Relaxed structures: Ni2CuAl5

In Ni2CuAl5, a fraction x of the Cu atoms was replaced by Au. Every composition used one cell of 16 atoms with 2 of these sites, and the atoms and the lattice relaxed.

Ni4CuAuAl10 (C2), relaxed in PBEsol (VASP):
{"group": "C2", "cell": {"a": 9.201, "b": 10.482, "c": 5.588, "beta": 126.32}, "sites": [["Al", "2a", 0, 0.1322, 0], ["Al", "2a", 0, 0.6341, 0], ["Al", "2b", 0, 0.1349, 0.5], ["Al", "2b", 0, 0.6346, 0.5], ["Al", "4c", 0.2431, 0.9801, 0.9977], ["Al", "4c", 0.2443, 0.0014, 0.4894], ["Al", "4c", 0.2459, 0.7589, 0.4878], ["Au", "2a", 0, 0.3781, 0], ["Cu", "2a", 0, 0.8764, 0], ["Ni", "2b", 0, 0.3834, 0.5], ["Ni", "2b", 0, 0.8804, 0.5], ["Ni", "4c", 0.246, 0.7326, 0.0057]]}
